Computed properties of Cs2Hg2Sb2SeS5 (Cm)

Cs2Hg2Sb2SeS5 was modelled from CsHgSbSe3 (Cmc21) by replacing 83.3% of the Se by S in an ordered pattern.

How was it computed?
Structure relaxed by LDA in the program VASP. Also run on that structure: the hybrid HSE06@PBE (GPAW).

Computing times, on virtual CPUs of a shared server
Method | k-points | One run
LDA (VASP) | 6×6×2 | not given
HSE06@PBE (GPAW) | 3×3×1 | 5 min on 4 CPUs
One run is the wall time to compute the 12-atom cell from scratch, at fixed geometry with those k-points, plus any analysis of its bands, orbitals and charges, which differs between methods.

A machine-learned potential finds that this structure, once disturbed, distorts and gains at least 35 meV per atom. The HSE06@PBE k-mesh misses a band edge, which was reached by a step of 0.15 eV along the LDA bands. Spin-orbit coupling is left out of the properties listed below, though the crystal holds Hg. The formation energy's elemental references include the S8 molecule. In LDA, the conduction edge lies off the points of symmetry and was only roughly located, which at times puts the electron mass 10% or more off.

Where are the atoms?
The crystal is monoclinic (Cm). Its primitive cell in POSCAR format:
Cs2Hg2Sb2SeS5
1.0
0.0237 -7.497 -2.0425
-0.0237 7.497 -2.0425
10.9608 -0.0346 0
S Se Sb Cs Hg
5 1 2 2 2
Direct
0.6186 0.3814 0.4596
0.3771 0.6229 0.5507
0.6198 0.3802 0.0456
0.3769 0.6231 0.9643
0.9459 0.0541 0.2257
0.0591 0.9409 0.7264
0.9965 0.0035 0.0062
0.9987 0.0013 0.5004
0.264 0.736 0.2518
0.743 0.257 0.7562
0.5567 0.4433 0.2546
0.4436 0.5564 0.7591

What does the calculation predict?
Property | LDA | HSE06@PBE
Band gap (eV) | 1.06 | 1.84
Formation energy (eV/atom) | −0.597 | n/a
Volume per atom (Å³) | 27.97 | n/a
Harmonic-mean electron mass (m_e) | 0.249 | n/a

In LDA the gap is indirect. The machine-learned potential PET-OMat-S has no result, as it relaxes the crystal to another structure.